SmSeF (P4/nmm)

SmSeF was derived from SmSF (P4/nmm) by replacing S by Se.

How was it computed?
Structure relaxed by PBEsol in the program VASP. Also run on that structure: r2SCAN (VASP). Relaxed separately: the machine-learned potential SevenNet-l3i5.

Computing times, on virtual CPUs of a shared Intel Xeon server
Method | k-points | One run
PBEsol (VASP) | 10×10×6 | 2.7 min on 12 CPUs
r2SCAN (VASP) | 10×10×6 | 7.6 min on 16 CPUs
SevenNet-l3i5 | n/a | under 1 s on 1 CPU
One run is the wall time to compute the 6-atom cell from scratch, at fixed geometry with those k-points, plus any analysis of its bands, orbitals and charges, which differs between methods.

PBEsol: Without U the 4f levels lie too near the Fermi level. r2SCAN: Without U the 4f levels lie too near the Fermi level. Bulk SmSeF was computed with parallel spins. At its relaxed geometry under PBEsol, one antiparallel start ends within 15 meV per magnetic atom, so the true order is left open.

Where are the atoms?
The crystal is tetragonal (P4/nmm). Its primitive cell in fractional coordinates:
a, b, c = 3.946, 3.946, 7.117 Å; α, β, γ = 90°, 90°, 90°
F 0 0 0
F 0.5 0.5 0
Se 0.5 0 0.6365
Se 0 0.5 0.3635
Sm 0.5 0 0.211
Sm 0 0.5 0.789

What is known of its stability?
At 0 K, SevenNet-l3i5 finds no imaginary vibration in a supercell of 24 atoms.

What does the calculation predict?
Property | Method and value
Formation energy (eV/atom) | PBEsol gives −2.705, SevenNet-l3i5 gives −2.910
Spin moment per atom (μB) | PBEsol gives 1.69, r2SCAN gives 1.68
Volume per atom (Å³) | PBEsol gives 18.47, SevenNet-l3i5 gives 19.11
Bulk modulus (GPa) | SevenNet-l3i5 gives 95

It has no band gap in PBEsol, and the states at the Fermi level are mainly Sm f. The hybrid HSE06 in the program VASP has no result, as it failed a test of convergence.

What has been measured?
The measured lattice constant a is 3.97 Å (quoted by Univ. Stuttgart thesis, ch. 3.5, author and year not shown), while PBEsol gives 3.946 Å. The measured lattice constant c is 7.1 Å (quoted by Univ. Stuttgart thesis, ch. 3.5, author and year not shown), while PBEsol gives 7.117 Å.